Relaxed structures: IrAuGe2

In IrAuGe2, every Ir atom was replaced by Ni, Cu, Ru or Pd. Each began in the structure of IrAuGe2, and the atoms and the lattice relaxed within its symmetry.

IrAuGe2 (Pmn21), unstable to distortion according to a learned potential, relaxed in PBEsol (GPAW):
{"group": "Pmn2_1", "cell": {"a": 3.737, "b": 5.788, "c": 6.146}, "sites": [["Au", "2a", 0, 0.7611, 0.813], ["Ge", "2a", 0, 0.4461, 0.0876], ["Ge", "2a", 0, 0.9205, 0.4083], ["Ir", "2a", 0, 0.2429, 0.6911]]}

IrAuGe2 (Pmn21), unstable to distortion according to a learned potential, relaxed in PBE (CP2K):
{"group": "Pmn2_1", "cell": {"a": 3.801, "b": 5.864, "c": 6.238}, "sites": [["Au", "2a", 0, 0.7588, 0.8125], ["Ge", "2a", 0, 0.448, 0.0894], ["Ge", "2a", 0, 0.9217, 0.4071], ["Ir", "2a", 0, 0.239, 0.691]]}

CuAuGe2 (Pmn21), relaxed in PBE (CP2K):
{"group": "Pmn2_1", "cell": {"a": 4.511, "b": 6.758, "c": 4.827}, "sites": [["Au", "2a", 0, 0.7109, 0.8756], ["Cu", "2a", 0, 0.1974, 0.6427], ["Ge", "2a", 0, 0.3603, 0.1079], ["Ge", "2a", 0, 0.8848, 0.3737]]}

RuAuGe2 (Pmn21), relaxed in PBE (CP2K):
{"group": "Pmn2_1", "cell": {"a": 3.736, "b": 5.683, "c": 6.402}, "sites": [["Au", "2a", 0, 0.7606, 0.8074], ["Ge", "2a", 0, 0.4467, 0.0808], ["Ge", "2a", 0, 0.9253, 0.4139], ["Ru", "2a", 0, 0.2512, 0.6979]]}

PdAuGe2 (Pmn21), relaxed in PBEsol (GPAW):
{"group": "Pmn2_1", "cell": {"a": 3.825, "b": 5.711, "c": 6.327}, "sites": [["Au", "2a", 0, 0.7612, 0.8093], ["Ge", "2a", 0, 0.4402, 0.0854], ["Ge", "2a", 0, 0.9284, 0.4112], ["Pd", "2a", 0, 0.2537, 0.6942]]}

PdAuGe2 (Pmn21), relaxed in PBE (CP2K):
{"group": "Pmn2_1", "cell": {"a": 3.911, "b": 5.806, "c": 6.443}, "sites": [["Au", "2a", 0, 0.7595, 0.8069], ["Ge", "2a", 0, 0.443, 0.0868], ["Ge", "2a", 0, 0.933, 0.4104], ["Pd", "2a", 0, 0.2527, 0.6959]]}

CuAuGe2 (Pmn21), held on the lattice of IrAuGe2, relaxed in PBEsol (GPAW):
{"group": "Pmn2_1", "cell": {"a": 3.736, "b": 5.788, "c": 6.146}, "sites": [["Au", "2a", 0, 0.7724, 0.8302], ["Cu", "2a", 0, 0.2516, 0.678], ["Ge", "2a", 0, 0.4222, 0.0803], ["Ge", "2a", 0, 0.9054, 0.4115]]}

CuAuGe2 (Pmn21), held on the lattice of IrAuGe2, relaxed in PBE (CP2K):
{"group": "Pmn2_1", "cell": {"a": 3.799, "b": 5.867, "c": 6.238}, "sites": [["Au", "2a", 0, 0.7713, 0.8283], ["Cu", "2a", 0, 0.2511, 0.6788], ["Ge", "2a", 0, 0.4247, 0.0823], ["Ge", "2a", 0, 0.9083, 0.4106]]}
